Relaxed structures: Pb2CdS3

Biaxial strain was applied to Pb2CdS3 in the (001) plane. Positive strain is tensile. Indices refer to the conventional cell of the ordered crystal (Immm). The atoms and the rest of the lattice relaxed, so that the only stress is the imposed one.

Pb2CdS3 (Immm), relaxed in optB88-vdW (VASP):
{"group": "Immm", "cell": {"a": 4.081, "b": 5.918, "c": 12.33}, "sites": [["Cd", "2c", 0, 0, 0.5], ["Pb", "4i", 0, 0, 0.1668], ["S", "2b", 0, 0.5, 0.5], ["S", "4j", 0, 0.5, 0.149]]}

Pb2CdS3 (Immm), relaxed in SG4 (VASP):
{"group": "Immm", "cell": {"a": 4.016, "b": 5.816, "c": 12.105}, "sites": [["Cd", "2c", 0, 0, 0.5], ["Pb", "4i", 0, 0, 0.1673], ["S", "2b", 0, 0.5, 0.5], ["S", "4j", 0, 0.5, 0.1484]]}

Pb2CdS3 (Immm), +1.5% biaxial strain in the (001) plane, relaxed in r2SCAN (our DFT code):
{"group": "Immm", "cell": {"a": 4.116, "b": 5.985, "c": 12.17}, "sites": [["Cd", "2c", 0, 0, 0.5], ["Pb", "4i", 0, 0, 0.1663], ["S", "2b", 0, 0.5, 0.5], ["S", "4j", 0, 0.5, 0.1482]]}

Pb2CdS3 (Immm), +1.5% biaxial strain in the (001) plane, relaxed in PBEsol (our DFT code):
{"group": "Immm", "cell": {"a": 4.08, "b": 5.918, "c": 11.99}, "sites": [["Cd", "2c", 0, 0, 0.5], ["Pb", "4i", 0, 0, 0.1671], ["S", "2b", 0, 0.5, 0.5], ["S", "4j", 0, 0.5, 0.1482]]}

Pb2CdS3 (Immm), +1.5% biaxial strain in the (001) plane, relaxed in HSE06 (our DFT code):
{"group": "Immm", "cell": {"a": 4.116, "b": 5.984, "c": 12.155}, "sites": [["Cd", "2c", 0, 0, 0.5], ["Pb", "4i", 0, 0, 0.1659], ["S", "2b", 0, 0.5, 0.5], ["S", "4j", 0, 0.5, 0.1483]]}

Pb2CdS3 (Immm), +3% biaxial strain in the (001) plane, relaxed in r2SCAN (our DFT code):
{"group": "Immm", "cell": {"a": 4.177, "b": 6.073, "c": 12.041}, "sites": [["Cd", "2c", 0, 0, 0.5], ["Pb", "4i", 0, 0, 0.1663], ["S", "2b", 0, 0.5, 0.5], ["S", "4j", 0, 0.5, 0.1485]]}

Pb2CdS3 (Immm), +3% biaxial strain in the (001) plane, relaxed in PBEsol (our DFT code):
{"group": "Immm", "cell": {"a": 4.14, "b": 6.006, "c": 11.861}, "sites": [["Cd", "2c", 0, 0, 0.5], ["Pb", "4i", 0, 0, 0.167], ["S", "2b", 0, 0.5, 0.5], ["S", "4j", 0, 0.5, 0.1484]]}

Pb2CdS3 (Immm), +3% biaxial strain in the (001) plane, relaxed in HSE06 (our DFT code):
{"group": "Immm", "cell": {"a": 4.177, "b": 6.072, "c": 12.028}, "sites": [["Cd", "2c", 0, 0, 0.5], ["Pb", "4i", 0, 0, 0.166], ["S", "2b", 0, 0.5, 0.5], ["S", "4j", 0, 0.5, 0.1486]]}

Pb2CdS3 (Immm), +4.5% biaxial strain in the (001) plane, relaxed in r2SCAN (our DFT code):
{"group": "Immm", "cell": {"a": 4.237, "b": 6.161, "c": 11.923}, "sites": [["Cd", "2c", 0, 0, 0.5], ["Pb", "4i", 0, 0, 0.1663], ["S", "2b", 0, 0.5, 0.5], ["S", "4j", 0, 0.5, 0.1488]]}

Pb2CdS3 (Immm), +4.5% biaxial strain in the (001) plane, relaxed in PBEsol (our DFT code):
{"group": "Immm", "cell": {"a": 4.2, "b": 6.093, "c": 11.742}, "sites": [["Cd", "2c", 0, 0, 0.5], ["Pb", "4i", 0, 0, 0.167], ["S", "2b", 0, 0.5, 0.5], ["S", "4j", 0, 0.5, 0.1486]]}

Pb2CdS3 (Immm), +4.5% biaxial strain in the (001) plane, relaxed in optB88-vdW (VASP):
{"group": "Immm", "cell": {"a": 4.265, "b": 6.184, "c": 11.945}, "sites": [["Cd", "2c", 0, 0, 0.5], ["Pb", "4i", 0, 0, 0.1668], ["S", "2b", 0, 0.5, 0.5], ["S", "4j", 0, 0.5, 0.1497]]}

Pb2CdS3 (Immm), +4.5% biaxial strain in the (001) plane, relaxed in SG4 (VASP):
{"group": "Immm", "cell": {"a": 4.197, "b": 6.077, "c": 11.709}, "sites": [["Cd", "2c", 0, 0, 0.5], ["Pb", "4i", 0, 0, 0.1672], ["S", "2b", 0, 0.5, 0.5], ["S", "4j", 0, 0.5, 0.1489]]}

Pb2CdS3 (Immm), +4.5% biaxial strain in the (001) plane, relaxed in HSE06 (our DFT code):
{"group": "Immm", "cell": {"a": 4.237, "b": 6.16, "c": 11.912}, "sites": [["Cd", "2c", 0, 0, 0.5], ["Pb", "4i", 0, 0, 0.1661], ["S", "2b", 0, 0.5, 0.5], ["S", "4j", 0, 0.5, 0.1488]]}

Pb2CdS3 (Immm), +4.5% biaxial strain in the (001) plane, other dimensions held, relaxed in r2SCAN (our DFT code):
{"group": "Immm", "cell": {"a": 4.237, "b": 6.161, "c": 12.31}, "sites": [["Cd", "2c", 0, 0, 0.5], ["Pb", "4i", 0, 0, 0.1648], ["S", "2b", 0, 0.5, 0.5], ["S", "4j", 0, 0.5, 0.1479]]}

Pb2CdS3 (Immm), +4.5% biaxial strain in the (001) plane, other dimensions held, relaxed in PBEsol (our DFT code):
{"group": "Immm", "cell": {"a": 4.2, "b": 6.093, "c": 12.13}, "sites": [["Cd", "2c", 0, 0, 0.5], ["Pb", "4i", 0, 0, 0.1657], ["S", "2b", 0, 0.5, 0.5], ["S", "4j", 0, 0.5, 0.1479]]}

Pb2CdS3 (Immm), +4.5% biaxial strain in the (001) plane, other dimensions held, relaxed in HSE06 (our DFT code):
{"group": "Immm", "cell": {"a": 4.237, "b": 6.16, "c": 12.293}, "sites": [["Cd", "2c", 0, 0, 0.5], ["Pb", "4i", 0, 0, 0.1645], ["S", "2b", 0, 0.5, 0.5], ["S", "4j", 0, 0.5, 0.1479]]}
